Relaxed structures: Zn4Ga2O7

A uniaxial stress strained Zn4Ga2O7 along [11-20]. Positive strain is tensile. Indices refer to the conventional cell of the ordered crystal (P63/mmc). The atoms and the rest of the lattice relaxed, so that the only stress is the imposed one.

Zn4Ga2O7 (P63/mmc), -0.75% uniaxial strain along [11-20], relaxed in PBEsol (VASP):
{"group": "Cmcm", "cell": {"a": 3.176, "b": 5.566, "c": 32.979}, "sites": [["Ga", "4a", 0, 0, 0], ["Ga", "4c", 0, 0.3339, 0.25], ["O", "4c", 0, 0.0024, 0.25], ["O", "8f", 0, 0.0028, 0.109], ["O", "8f", 0, 0.3327, 0.1892], ["O", "8f", 0, 0.3345, 0.0288], ["Zn", "8f", 0, 0.0014, 0.1687], ["Zn", "8f", 0, 0.3341, 0.0884]]}

Zn4Ga2O7 (P63/mmc), +0.75% uniaxial strain along [11-20], relaxed in PBEsol (VASP):
{"group": "Cmcm", "cell": {"a": 3.224, "b": 5.518, "c": 32.894}, "sites": [["Ga", "4a", 0, 0, 0], ["Ga", "4c", 0, 0.3327, 0.75], ["O", "4c", 0, 0.0024, 0.25], ["O", "8f", 0, 0.0029, 0.1089], ["O", "8f", 0, 0.3322, 0.5287], ["O", "8f", 0, 0.3341, 0.6892], ["Zn", "8f", 0, 0.0014, 0.1688], ["Zn", "8f", 0, 0.3325, 0.5886]]}

Zn4Ga2O7 (P63/mmc), +1.5% uniaxial strain along [11-20], relaxed in PBEsol (VASP):
{"group": "Cmcm", "cell": {"a": 3.248, "b": 5.494, "c": 32.851}, "sites": [["Ga", "4a", 0, 0, 0], ["Ga", "4c", 0, 0.332, 0.75], ["O", "4c", 0, 0.0051, 0.25], ["O", "8f", 0, 0.0061, 0.1089], ["O", "8f", 0, 0.331, 0.5287], ["O", "8f", 0, 0.3347, 0.6891], ["Zn", "8f", 0, 0.003, 0.1688], ["Zn", "8f", 0, 0.3313, 0.5886]]}

Zn4Ga2O7 (P63/mmc), +1.5% uniaxial strain along [11-20], other dimensions held, relaxed in PBEsol (VASP):
{"group": "Cmcm", "cell": {"a": 3.248, "b": 5.542, "c": 32.939}, "sites": [["Ga", "4a", 0, 0, 0], ["Ga", "4c", 0, 0.3325, 0.75], ["O", "4c", 0, 0.0031, 0.25], ["O", "8f", 0, 0.0035, 0.1089], ["O", "8f", 0, 0.3318, 0.5287], ["O", "8f", 0, 0.3342, 0.6892], ["Zn", "8f", 0, 0.0018, 0.1689], ["Zn", "8f", 0, 0.3323, 0.5887]]}
